Relaxed structures: Cd5ZnO6

The amount of Bi in Cd5ZnO6 was varied, by putting it in place of one Cd atom (site 2 of 3) in cells of 48 and 12 atoms. In each cell the atoms and the lattice relaxed.

Cd5ZnO6 (C2/m), relaxed in r2SCAN+SOC:
{"group": "C2/m", "cell": {"a": 5.679, "b": 9.86, "c": 5.671, "beta": 109.42}, "sites": [["Cd", "2a", 0, 0, 0], ["Cd", "4g", 0, 0.334, 0], ["Cd", "4h", 0, 0.1668, 0.5], ["O", "4i", 0.2327, 0.5, 0.2693], ["O", "8j", 0.2411, 0.3411, 0.7445], ["Zn", "2d", 0, 0.5, 0.5]]}

Bi substituting for Cd (site 2 of 3) in Cd5ZnO6 (C2/m), 5% Bi, relaxed in r2SCAN:
48
Lattice="-4.7603 4.9581 5.3785 -4.7603 -4.9581 5.3785 6.6803 4.9581 5.3741" pbc="T T T"
Cd -0.952 1.645 2.66
O -2.961 1.496 3.921
O -2.911 -1.598 4.005
O 0.101 0.027 3.963
O -0.014 3.418 3.977
Cd -4.759 -1.639 5.386
Cd -1.9 -0.004 5.377
Cd 0.999 1.63 5.404
Cd 3.82 3.297 5.375
Bi -1.9 3.37 5.377
Cd 6.604 4.984 5.405
O -0.89 -1.598 6.75
O 1.95 3.382 6.742
O -1.073 4.922 6.742
O -3.742 -3.398 6.778
O -3.901 0.027 6.792
O -0.84 1.496 6.834
O -3.786 3.418 6.778
O 4.639 4.946 6.808
Zn -5.664 0.049 7.998
Cd -2.833 -1.65 8.056
Zn 0.014 -0.007 8.072
Cd -2.848 1.645 8.094
Cd 2.865 1.655 8.069
Cd -5.728 3.308 8.077
Cd 0.038 3.29 8.102
Zn -2.896 5.007 8.135
Zn 2.866 4.951 8.057
Cd 0.015 6.613 8.06
O -1.759 -0.012 9.321
O -1.957 3.403 9.347
O 1.061 4.955 9.294
O -1.939 6.507 9.349
O -7.487 -0.036 9.392
O -4.819 1.56 9.355
O 0.938 1.588 9.405
O 0.93 8.34 9.387
Cd -3.724 0.026 10.724
Cd -3.801 3.319 10.748
Cd 1.881 6.588 10.725
Cd -6.66 1.729 10.756
Cd -0.94 1.657 10.754
Cd -0.94 4.946 10.754
O -2.819 1.588 12.102
O 0.076 3.403 12.16
O -2.942 4.955 12.213
O 0.059 6.507 12.158
Cd -1.918 3.29 13.405

Bi substituting for Cd (site 2 of 3) in Cd5ZnO6 (C2/m), 5% Bi, relaxed in PBEsol:
48
Lattice="-4.7447 4.9418 5.3617 -4.7447 -4.9418 5.3617 6.6564 4.9418 5.3555" pbc="T T T"
Cd -0.943 1.635 2.648
O 0.111 0.023 3.941
O -2.933 1.512 3.93
O -2.902 -1.587 3.991
O -0.005 3.394 3.965
Cd -4.744 -1.636 5.369
Cd -1.894 -0.013 5.36
Cd 0.997 1.626 5.379
Bi -1.894 3.336 5.36
Cd 3.806 3.287 5.357
Cd 6.585 4.966 5.383
O -0.887 -1.587 6.729
O 1.94 3.373 6.716
O -3.73 -3.392 6.75
O -3.9 0.023 6.779
O -0.856 1.512 6.791
O -3.784 3.394 6.755
O -1.079 4.917 6.75
O 4.612 4.932 6.795
Cd -2.824 -1.645 8.028
Zn -5.661 0.043 7.981
Zn 0.015 -0.006 8.047
Cd 2.852 1.652 8.04
Zn 2.853 4.936 8.029
Cd 0.016 6.594 8.035
Cd -2.846 1.635 8.073
Cd -5.71 3.296 8.054
Cd 0.036 3.285 8.076
Zn -2.872 4.985 8.101
O -7.454 -0.025 9.331
O -1.744 -0.01 9.281
O -4.804 1.55 9.332
O -1.949 3.391 9.32
O 1.076 4.941 9.257
O -1.928 6.487 9.323
O 0.929 1.581 9.369
O 0.928 8.314 9.359
Cd -3.718 0.024 10.693
Cd -6.639 1.715 10.722
Cd -0.939 1.654 10.719
Cd -3.79 3.306 10.712
Cd -0.939 4.93 10.719
Cd 1.871 6.568 10.696
O -2.806 1.581 12.068
O 0.072 3.391 12.117
O 0.05 6.487 12.115
O -2.953 4.941 12.18
Cd -1.913 3.285 13.362

Bi substituting for Cd (site 2 of 3) in Cd5ZnO6 (C2/m), 5% Bi, relaxed in r2SCAN+SOC:
48
Lattice="-4.7611 4.9581 5.3788 -4.7611 -4.9581 5.3788 6.6809 4.9581 5.374" pbc="T T T"
Cd -0.957 1.647 2.664
O -2.978 1.476 3.902
O -2.912 -1.604 4.007
O 0.093 0.03 3.97
O -0.014 3.427 3.97
Cd -4.76 -1.638 5.387
Cd -1.901 0.004 5.378
Cd 0.996 1.632 5.408
Cd 3.82 3.295 5.375
Bi -1.901 3.382 5.378
Cd 6.605 4.986 5.408
O -0.89 -1.604 6.748
O 1.954 3.388 6.749
O -1.069 4.919 6.727
O -3.741 -3.4 6.788
O -3.894 0.03 6.785
O -3.787 3.427 6.785
O 4.642 4.944 6.803
O -0.824 1.476 6.853
Zn -5.655 0.051 7.996
Cd -2.831 -1.65 8.055
Zn 0.018 -0.014 8.077
Cd -2.844 1.647 8.091
Cd 2.865 1.655 8.069
Cd -5.731 3.308 8.079
Cd 0.035 3.285 8.102
Zn 2.861 4.944 8.052
Zn -2.907 5.009 8.138
Cd 0.014 6.613 8.06
O -1.763 -0.014 9.326
O -4.821 1.558 9.346
O -1.96 3.406 9.343
O 1.049 4.955 9.295
O -1.943 6.506 9.349
O -7.493 -0.039 9.407
O 0.944 1.594 9.415
O 0.926 8.346 9.381
Cd -3.725 0.028 10.721
Cd -3.802 3.32 10.747
Cd 1.883 6.59 10.721
Cd -6.662 1.735 10.756
Cd -0.941 1.656 10.754
Cd -0.941 4.945 10.754
O -2.825 1.594 12.093
O 0.079 3.406 12.165
O -2.93 4.955 12.213
O 0.062 6.506 12.158
Cd -1.917 3.285 13.406

Bi substituting for Cd (site 2 of 3) in Cd5ZnO6 (C2/m), 20% Bi, relaxed in r2SCAN:
12
Lattice="1.9124 0 -5.4371 -5.8329 0 -0.0232 -2.9165 5.0754 -0.0116" pbc="T T T"
O -3.075 5.032 -4.08
O -2.851 1.502 -3.969
O -5.851 3.487 -4.047
Zn -1.96 0.084 -2.73
Cd -4.877 1.68 -2.742
Cd -1.96 3.364 -2.73
O -1.069 1.502 -1.491
O -3.903 3.487 -1.437
O -6.678 5.032 -1.403
Cd -5.833 0.056 -0.023
Cd -2.916 1.756 -0.012
Bi -5.833 3.469 -0.023

Bi substituting for Cd (site 2 of 3) in Cd5ZnO6 (C2/m), 20% Bi, relaxed in PBEsol:
12
Lattice="1.9174 0 -5.4195 -5.8195 0 -0.013 -2.9097 5.0433 -0.0065" pbc="T T T"
O -2.846 1.507 -3.966
O -5.833 3.455 -4.023
O -3.075 5.015 -4.029
Zn -1.951 0.083 -2.716
Cd -4.861 1.667 -2.723
Cd -1.951 3.353 -2.716
O -1.056 1.507 -1.466
O -3.888 3.455 -1.422
O -6.647 5.015 -1.417
Cd -5.82 0.041 -0.013
Cd -2.91 1.737 -0.006
Bi -5.819 3.423 -0.013

Bi substituting for Cd (site 2 of 3) in Cd5ZnO6 (C2/m), 20% Bi, relaxed in r2SCAN+SOC:
12
Lattice="1.9241 0 -5.4479 -5.8232 0 -0.0072 -2.9116 5.0674 -0.0036" pbc="T T T"
O -3.03 5.056 -4.076
O -2.827 1.479 -3.967
O -5.844 3.475 -4.01
Zn -1.95 0.075 -2.728
Cd -4.861 1.678 -2.731
Cd -1.95 3.352 -2.728
O -1.073 1.479 -1.488
O -3.879 3.475 -1.452
O -6.692 5.056 -1.387
Cd -5.823 0.054 -0.007
Cd -2.912 1.756 -0.004
Bi -5.823 3.471 -0.007
